Relaxed structures: TaMoN2

In TaMoN2, one N atom in 16 was replaced by C or O. All runs used one cell of 32 atoms, in which the atoms and the lattice relaxed.

C substituting for N in TaMoN2 (P63/mmc), 1 in 16, relaxed in PBE (Quantum ESPRESSO) (doubtful: the cells may differ in a second way, such as a distortion that only some of them made, so their differences needn't come from the stated change):
{"group": "P3m1", "cell": {"a": 5.83, "c": 11.478}, "sites": [["C", "1a", 0, 0, 0.3747], ["Mo", "1b", "1/3", "2/3", 0.5001], ["Mo", "1b", "1/3", "2/3", 0.9999], ["Mo", "3d", 0.3184, 0.1592, 0.4992], ["Mo", "3d", 0.3474, 0.1737, 0.9999], ["N", "1a", 0, 0, 0.1223], ["N", "1c", "2/3", "1/3", 0.6275], ["N", "1c", "2/3", "1/3", 0.8711], ["N", "3d", 0.0012, 0.5006, 0.1264], ["N", "3d", 0.1666, 0.3331, 0.6269], ["N", "3d", 0.1666, 0.3331, 0.8742], ["N", "3d", 0.5008, 0.0016, 0.3747], ["Ta", "1b", "1/3", "2/3", 0.2502], ["Ta", "1b", "1/3", "2/3", 0.7499], ["Ta", "3d", 0.3331, 0.1666, 0.2501], ["Ta", "3d", 0.3335, 0.1668, 0.7499]]}

O substituting for N in TaMoN2 (P63/mmc), 1 in 16, relaxed in PBE (Quantum ESPRESSO):
{"group": "P3m1", "cell": {"a": 5.814, "c": 11.529}, "sites": [["Mo", "1b", "1/3", "2/3", 0.5], ["Mo", "1b", "1/3", "2/3", 0.9996], ["Mo", "3d", 0.3318, 0.1659, 0.9997], ["Mo", "3d", 0.3581, 0.1791, 0.5028], ["N", "1a", 0, 0, 0.1275], ["N", "1c", "2/3", "1/3", 0.6286], ["N", "1c", "2/3", "1/3", 0.8736], ["N", "3d", 0.1664, 0.3328, 0.6256], ["N", "3d", 0.167, 0.3341, 0.8734], ["N", "3d", 0.5005, 0.001, 0.1267], ["N", "3d", 0.5008, 0.0017, 0.3719], ["O", "1a", 0, 0, 0.3736], ["Ta", "1b", "1/3", "2/3", 0.2499], ["Ta", "1b", "1/3", "2/3", 0.7502], ["Ta", "3d", 0.3316, 0.1658, 0.7511], ["Ta", "3d", 0.336, 0.168, 0.2479]]}
